RbHfSe2F (P21/m)

This crystal was built from RbZrSe2F (P21/m) by replacing Zr by Hf.

We optimised the atoms and lattice with plane-wave HSE06 in our DFT code, keeping the symmetry. For comparison we relaxed it with r2SCAN (our DFT code) and the machine-learned potential PET-MAD-S 1.6+D3(BJ).

Computing times, on virtual CPUs of a shared AMD EPYC server
Method | k-points | One run
HSE06 (our DFT code) | 4×7×3 | 2.3 min on 4 CPUs
HSE06 (VASP) | 2×4×2 | not given
r2SCAN (our DFT code) | 4×7×3 | 95 s on 1 CPU
LAK (VASP) | 4×7×3 | not given
DD-RSH-CAM (VASP) | 2×4×2 | not given
PET-MAD-S 1.6+D3(BJ) | n/a | under 1 s on 1 CPU
One run is the wall time to compute the 10-atom cell from scratch, at fixed geometry with those k-points, plus any analysis of its bands, orbitals and charges, which differs between methods. One run of DD-RSH-CAM (VASP) leaves out the run for its permittivity. Semilocal runs correct the energies, forces and stresses of HSE06 (VASP) for a coarse k-mesh, and a single run's time leaves them out.

Band gap (eV): HSE06 gives 2.14, r2SCAN gives 1.73
Formation energy (eV/atom): HSE06 gives −2.172, r2SCAN gives −2.251, PET-MAD-S 1.6+D3(BJ) gives −2.270
Volume per atom (Å³): HSE06 gives 27.45, r2SCAN gives 26.96, PET-MAD-S 1.6+D3(BJ) gives 26.19
Bulk modulus (GPa): PET-MAD-S 1.6+D3(BJ) gives 31
Shear modulus (GPa): PET-MAD-S 1.6+D3(BJ) gives 13
Debye temperature from elasticity (K): PET-MAD-S 1.6+D3(BJ) gives 169

In HSE06 the gap is direct; the valence edge is mainly Se p; the conduction edge is mainly Hf d. The hybrid DD-RSH-CAM in the program VASP disagrees on the band gap, giving 2.86 eV. PBEsol in our DFT code disagrees on the band gap, giving 1.19 eV.

At 0 K, PBEsol in our DFT code finds no imaginary vibration at the zone centre.

The crystal is monoclinic (P21/m). Its primitive cell in extended XYZ format, in Å:
10
Lattice="8.0346 0 -0.0087 0 3.8705 0 -2.9164 0 8.8306" pbc="T T T"
F -1.676 2.903 6.743
F 6.794 0.968 2.079
Se 4.191 2.903 3.154
Se 0.927 0.968 5.668
Se 2.665 2.903 8.537
Se 2.453 0.968 0.285
Rb 0.655 2.903 2.693
Rb 4.463 0.968 6.129
Hf 0.217 2.903 7.307
Hf 4.901 0.968 1.515